Relaxed structures: ScBa2NbO6

Biaxial strain was applied to ScBa2NbO6 in the (001) plane. Positive strain is tensile. The atoms and the rest of the lattice relaxed, so that the only stress is the imposed one.

ScBa2NbO6 (P4/mmm), unstable to distortion according to a learned potential, relaxed in PBEsol (VASP):
{"group": "P4/mmm", "cell": {"a": 4.099, "c": 8.273}, "sites": [["Ba", "2g", 0, 0, 0.231], ["Nb", "1d", 0.5, 0.5, 0.5], ["O", "2e", 0, 0.5, 0.5], ["O", "2f", 0, 0.5, 0], ["O", "2h", 0.5, 0.5, 0.2658], ["Sc", "1c", 0.5, 0.5, 0]]}

ScBa2NbO6 (P4/mmm), +1.5% biaxial strain in the (001) plane, relaxed in PBEsol (VASP):
{"group": "P4/mmm", "cell": {"a": 4.16, "c": 8.2}, "sites": [["Ba", "2g", 0, 0, 0.2312], ["Nb", "1d", 0.5, 0.5, 0.5], ["O", "2e", 0, 0.5, 0.5], ["O", "2f", 0, 0.5, 0], ["O", "2h", 0.5, 0.5, 0.2651], ["Sc", "1c", 0.5, 0.5, 0]]}

ScBa2NbO6 (P4/mmm), +3% biaxial strain in the (001) plane, relaxed in PBEsol (VASP):
{"group": "P4/mmm", "cell": {"a": 4.222, "c": 8.135}, "sites": [["Ba", "2g", 0, 0, 0.2315], ["Nb", "1d", 0.5, 0.5, 0.5], ["O", "2e", 0, 0.5, 0.5], ["O", "2f", 0, 0.5, 0], ["O", "2h", 0.5, 0.5, 0.2645], ["Sc", "1c", 0.5, 0.5, 0]]}

ScBa2NbO6 (P4/mmm), +4.5% biaxial strain in the (001) plane, relaxed in PBEsol (VASP):
{"group": "P4/mmm", "cell": {"a": 4.283, "c": 8.077}, "sites": [["Ba", "2g", 0, 0, 0.2316], ["Nb", "1d", 0.5, 0.5, 0.5], ["O", "2e", 0, 0.5, 0.5], ["O", "2f", 0, 0.5, 0], ["O", "2h", 0.5, 0.5, 0.2639], ["Sc", "1c", 0.5, 0.5, 0]]}

ScBa2NbO6 (P4/mmm), +4.5% biaxial strain in the (001) plane, other dimensions held, relaxed in PBEsol (VASP):
{"group": "P4/mmm", "cell": {"a": 4.283, "c": 8.274}, "sites": [["Ba", "2g", 0, 0, 0.2313], ["Nb", "1d", 0.5, 0.5, 0.5], ["O", "2e", 0, 0.5, 0.5], ["O", "2f", 0, 0.5, 0], ["O", "2h", 0.5, 0.5, 0.2668], ["Sc", "1c", 0.5, 0.5, 0]]}
